Relaxed structures: PbGeO3

The amount of Ga in PbGeO3 was varied, by putting it in place of one Pb atom in cells of 40 and 20 atoms. In each cell the atoms and the lattice relaxed.

Ga substituting for Pb in PbGeO3 (Pm-3m), 25% Ga, relaxed in PBEsol (VASP):
20
Lattice="2.6967 4.6709 0 2.6967 -4.6709 0 0 -3.1139 -9.1215" pbc="T T T"
Ge 2.682 -4.664 -8.921
O 2.889 -3.031 -7.929
O 1.296 -0.99 -7.929
O 3.86 -0.631 -7.929
Pb 2.682 1.564 -7.56
Ge 2.682 -1.55 -6.458
O 1.366 -2.445 -5.515
O 4.114 -2.242 -5.515
O 2.565 0.036 -5.515
Pb 2.682 -4.664 -5.275
Ge 2.682 1.564 -4.212
O 3.875 -3.741 -3.296
O 3.983 0.579 -3.296
O 2.884 3.183 -3.296
Pb 2.682 -1.55 -3.094
Ge 2.682 -4.664 -2.005
O 1.97 -3.125 -0.964
O 4.401 -1.38 -0.964
O 1.674 -0.146 -0.964
Ga 2.682 1.564 -0.22
